Cubic Na3SbO4 from first principles

This crystal was derived from Na3SbS4 (I-43m) by replacing S by O.

We optimised the atoms and lattice with plane-wave r2SCAN in VASP, keeping the symmetry. We then ran the hybrid HSE06@PBE (GPAW) and revTPSS (VASP) on the result. For comparison we relaxed it with the machine-learned potential MACE-MPA-0.

Computing times, on virtual CPUs of a shared server
Method | k-points | One run
r2SCAN (VASP) | 5×5×5 | not given
r2SCAN (GPAW) | 5×5×5 | 4 min on 2 CPUs
revTPSS (VASP) | 5×5×5 | not given
HSE06@PBE (GPAW) | 3×3×3 | 89 s on 2 CPUs
MACE-MPA-0 | n/a | under 1 s on 1 CPU
One run is the wall time to compute the 8-atom cell from scratch, at fixed geometry with those k-points, plus any analysis of its bands, orbitals and charges, which differs between methods.

A machine-learned potential finds that this structure, once disturbed, distorts and gains at least 78 meV per atom.

Band gap (eV): r2SCAN gives 2.88, HSE06@PBE gives 3.97, revTPSS gives 2.42
Formation energy (eV/atom): r2SCAN gives −1.668, MACE-MPA-0 gives −1.592
Volume per atom (Å³): r2SCAN gives 13.28, MACE-MPA-0 gives 14.72
Harmonic-mean electron mass (m_e): r2SCAN gives 0.416, revTPSS gives 0.377
Harmonic-mean hole mass (m_e): r2SCAN gives 2.23, revTPSS gives 2.20

In r2SCAN the gap is indirect; the valence edge is mainly O p; the conduction edge is mainly O p, Sb s and O s.

A sample of this composition has been made, with a cell that fits P2/c (Schwedes et al., 1972).

At 0 K, MACE-MPA-0 finds it unstable, with imaginary vibration at the zone centre (down to 98i cm⁻¹).

The crystal is cubic, I-43m (No. 217), with a = 5.967 Å. Its sites are Na 6b (0, 0, 1/2); O 8c (0.316, 0.316, 0.316); Sb 2a (0, 0, 0).